Crystal record: HfTiAlC (P-3m1)

HfTiAlC was derived from ZrTiAlC (P-3m1; itself made from Ti2AlC by substitution) by replacing Zr by Hf.

PBEsol: plane-wave DFT, gave the structure
PET-OMAD-S: machine-learned potential, relaxed for itself
r2SCAN: meta-GGA DFT, relaxed for itself

Computing times, on virtual CPUs of a shared Intel Xeon (Granite Rapids) server
Method | k-points | One run
PBEsol | 13×13×3 | 43 s on 1 CPU
r2SCAN | 13×13×3 | 38 s on 1 CPU
PET-OMAD-S | n/a | under 1 s on 1 CPU
One run is the wall time to compute the 8-atom cell from scratch, at fixed geometry with those k-points, plus any analysis of its bands, orbitals and charges, which differs between methods.

The formation energy's elemental references include diamond-cubic C. The resistivity is only the part that phonons cause in a perfect, ordered crystal, by the Boltzmann equation with harmonic phonons and no thermal expansion. In tests, half of 39 compounds measured 1.2 to 2 times PBEsol's, in part from their defects. A third measured more, carbides often several times as much, and a few somewhat less. Spin-orbit coupling is left out, and can matter with Hf: in tests with Ta, W, Re, Ir and Pt, leaving it out put the resistivity 4 to 36% low. The mean over directions is the inverse of the mean conductivity, and is near a polycrystal's value.

The crystal is trigonal (P-3m1). Its primitive cell in fractional coordinates:
a, b, c = 3.152, 3.152, 13.951 Å; α, β, γ = 90°, 90°, 120°
C 0 0 0
C 0 0 0.5
Al 0.3333 0.6667 0.7391
Al 0.6667 0.3333 0.2609
Ti 0.6667 0.3333 0.5791
Ti 0.3333 0.6667 0.4209
Hf 0.3333 0.6667 0.0908
Hf 0.6667 0.3333 0.9092

Property | PBEsol | PET-OMAD-S | r2SCAN
Formation energy (eV/atom) | −0.719 | −0.715 | −0.780
Volume per atom (Å³) | 15.00 | 14.97 | 15.25
Resistivity from phonons at 300 K (mean over directions), in μΩ cm | 13.6 | n/a | n/a
Bulk modulus (GPa) | 142 | 127 | 143

It has no band gap in PBEsol, and the states at the Fermi level are mainly Ti d and Hf d.

At 0 K, PBEsol finds no imaginary vibration in a supercell of 144 atoms.